Relaxed structures: SrScAgSe3

In SrScAgSe3, every Se atom was replaced by S or Te. Each began in the structure of SrScAgSe3, and the atoms and the lattice relaxed within its symmetry.

SrScAgSe3 (Cmcm), relaxed in MS0 (VASP):
{"group": "Cmcm", "cell": {"a": 4.086, "b": 13.683, "c": 10.427}, "sites": [["Ag", "4c", 0, 0.4683, 0.75], ["Sc", "4a", 0, 0, 0], ["Se", "4c", 0, 0.0844, 0.75], ["Se", "8f", 0, 0.3645, 0.5462], ["Sr", "4c", 0, 0.2446, 0.25]]}

SrScAgSe3 (Cmcm), relaxed in r2SCANh (our DFT code):
{"group": "Cmcm", "cell": {"a": 4.079, "b": 13.625, "c": 10.402}, "sites": [["Ag", "4c", 0, 0.4679, 0.75], ["Sc", "4a", 0, 0, 0], ["Se", "4c", 0, 0.0855, 0.75], ["Se", "8f", 0, 0.3642, 0.5446], ["Sr", "4c", 0, 0.2453, 0.25]]}

SrScAgSe3 (Cmcm), relaxed in HSE06 (our DFT code):
{"group": "Cmcm", "cell": {"a": 4.079, "b": 13.638, "c": 10.407}, "sites": [["Ag", "4c", 0, 0.4683, 0.75], ["Sc", "4a", 0, 0, 0], ["Se", "4c", 0, 0.0859, 0.75], ["Se", "8f", 0, 0.3645, 0.5442], ["Sr", "4c", 0, 0.2451, 0.25]]}

SrScAgSe3 (Cmcm), relaxed in BLYP (SIESTA):
{"group": "Cmcm", "cell": {"a": 4.172, "b": 13.909, "c": 10.672}, "sites": [["Ag", "4c", 0, 0.468, 0.75], ["Sc", "4a", 0, 0, 0], ["Se", "4c", 0, 0.0877, 0.75], ["Se", "8f", 0, 0.3652, 0.5432], ["Sr", "4c", 0, 0.2443, 0.25]]}

SrScAgS3 (Cmcm), relaxed in PBEsol (our DFT code):
{"group": "Cmcm", "cell": {"a": 3.886, "b": 12.949, "c": 9.821}, "sites": [["Ag", "4c", 0, 0.4679, 0.75], ["S", "4c", 0, 0.0839, 0.75], ["S", "8f", 0, 0.3644, 0.5441], ["Sc", "4a", 0, 0, 0], ["Sr", "4c", 0, 0.2494, 0.25]]}

SrScAgS3 (Cmcm), relaxed in MS0 (VASP):
{"group": "Cmcm", "cell": {"a": 3.94, "b": 13.181, "c": 10.002}, "sites": [["Ag", "4c", 0, 0.4666, 0.75], ["S", "4c", 0, 0.0822, 0.75], ["S", "8f", 0, 0.3664, 0.545], ["Sc", "4a", 0, 0, 0], ["Sr", "4c", 0, 0.2504, 0.25]]}

SrScAgS3 (Cmcm), relaxed in r2SCANh (our DFT code):
{"group": "Cmcm", "cell": {"a": 3.932, "b": 13.116, "c": 9.981}, "sites": [["Ag", "4c", 0, 0.4665, 0.75], ["S", "4c", 0, 0.0825, 0.75], ["S", "8f", 0, 0.3662, 0.5437], ["Sc", "4a", 0, 0, 0], ["Sr", "4c", 0, 0.2511, 0.25]]}

SrScAgS3 (Cmcm), relaxed in HSE06 (our DFT code):
{"group": "Cmcm", "cell": {"a": 3.93, "b": 13.127, "c": 9.989}, "sites": [["Ag", "4c", 0, 0.4667, 0.75], ["S", "4c", 0, 0.083, 0.75], ["S", "8f", 0, 0.3667, 0.5434], ["Sc", "4a", 0, 0, 0], ["Sr", "4c", 0, 0.2513, 0.25]]}

SrScAgS3 (Cmcm), relaxed in BLYP (SIESTA):
{"group": "Cmcm", "cell": {"a": 4.016, "b": 13.413, "c": 10.252}, "sites": [["Ag", "4c", 0, 0.4662, 0.75], ["S", "4c", 0, 0.0842, 0.75], ["S", "8f", 0, 0.3675, 0.5425], ["Sc", "4a", 0, 0, 0], ["Sr", "4c", 0, 0.2506, 0.25]]}

SrScAgTe3 (Cmcm), relaxed in MS0 (VASP):
{"group": "Cmcm", "cell": {"a": 4.343, "b": 14.579, "c": 11.118}, "sites": [["Ag", "4c", 0, 0.4683, 0.75], ["Sc", "4a", 0, 0, 0], ["Sr", "4c", 0, 0.2391, 0.25], ["Te", "4c", 0, 0.0834, 0.75], ["Te", "8f", 0, 0.3626, 0.5471]]}

SrScAgTe3 (Cmcm), relaxed in r2SCANh (our DFT code):
{"group": "Cmcm", "cell": {"a": 4.34, "b": 14.543, "c": 11.157}, "sites": [["Ag", "4c", 0, 0.468, 0.75], ["Sc", "4a", 0, 0, 0], ["Sr", "4c", 0, 0.2389, 0.25], ["Te", "4c", 0, 0.0858, 0.75], ["Te", "8f", 0, 0.3626, 0.5463]]}

SrScAgTe3 (Cmcm), relaxed in BLYP (SIESTA):
{"group": "Cmcm", "cell": {"a": 4.426, "b": 14.837, "c": 11.447}, "sites": [["Ag", "4c", 0, 0.4684, 0.75], ["Sc", "4a", 0, 0, 0], ["Sr", "4c", 0, 0.2364, 0.25], ["Te", "4c", 0, 0.0885, 0.75], ["Te", "8f", 0, 0.3631, 0.5456]]}

SrScAgS3 (Cmcm), held on the lattice of SrScAgSe3, relaxed in r2SCAN (our DFT code):
{"group": "Cmcm", "cell": {"a": 4.082, "b": 13.639, "c": 10.407}, "sites": [["Ag", "4c", 0, 0.4702, 0.75], ["S", "4c", 0, 0.0825, 0.75], ["S", "8f", 0, 0.3734, 0.5479], ["Sc", "4a", 0, 0, 0], ["Sr", "4c", 0, 0.254, 0.25]]}

SrScAgS3 (Cmcm), held on the lattice of SrScAgSe3, relaxed in PBEsol (our DFT code):
{"group": "Cmcm", "cell": {"a": 4.029, "b": 13.445, "c": 10.232}, "sites": [["Ag", "4c", 0, 0.4725, 0.75], ["S", "4c", 0, 0.0839, 0.75], ["S", "8f", 0, 0.3721, 0.5489], ["Sc", "4a", 0, 0, 0], ["Sr", "4c", 0, 0.2508, 0.25]]}

SrScAgS3 (Cmcm), held on the lattice of SrScAgSe3, relaxed in MS0 (VASP):
{"group": "Cmcm", "cell": {"a": 4.086, "b": 13.683, "c": 10.428}, "sites": [["Ag", "4c", 0, 0.4693, 0.75], ["S", "4c", 0, 0.0818, 0.75], ["S", "8f", 0, 0.3736, 0.5486], ["Sc", "4a", 0, 0, 0], ["Sr", "4c", 0, 0.2538, 0.25]]}

SrScAgS3 (Cmcm), held on the lattice of SrScAgSe3, relaxed in r2SCANh (our DFT code):
{"group": "Cmcm", "cell": {"a": 4.079, "b": 13.626, "c": 10.402}, "sites": [["Ag", "4c", 0, 0.4688, 0.75], ["S", "4c", 0, 0.0816, 0.75], ["S", "8f", 0, 0.3734, 0.5469], ["Sc", "4a", 0, 0, 0], ["Sr", "4c", 0, 0.2554, 0.25]]}

SrScAgS3 (Cmcm), held on the lattice of SrScAgSe3, relaxed in HSE06 (our DFT code):
{"group": "Cmcm", "cell": {"a": 4.079, "b": 13.638, "c": 10.406}, "sites": [["Ag", "4c", 0, 0.4681, 0.75], ["S", "4c", 0, 0.0815, 0.75], ["S", "8f", 0, 0.374, 0.5459], ["Sc", "4a", 0, 0, 0], ["Sr", "4c", 0, 0.257, 0.25]]}

SrScAgS3 (Cmcm), held on the lattice of SrScAgSe3, relaxed in BLYP (SIESTA):
{"group": "Cmcm", "cell": {"a": 4.172, "b": 13.909, "c": 10.672}, "sites": [["Ag", "4c", 0, 0.4656, 0.75], ["S", "4c", 0, 0.0824, 0.75], ["S", "8f", 0, 0.3743, 0.5443], ["Sc", "4a", 0, 0, 0], ["Sr", "4c", 0, 0.2584, 0.25]]}
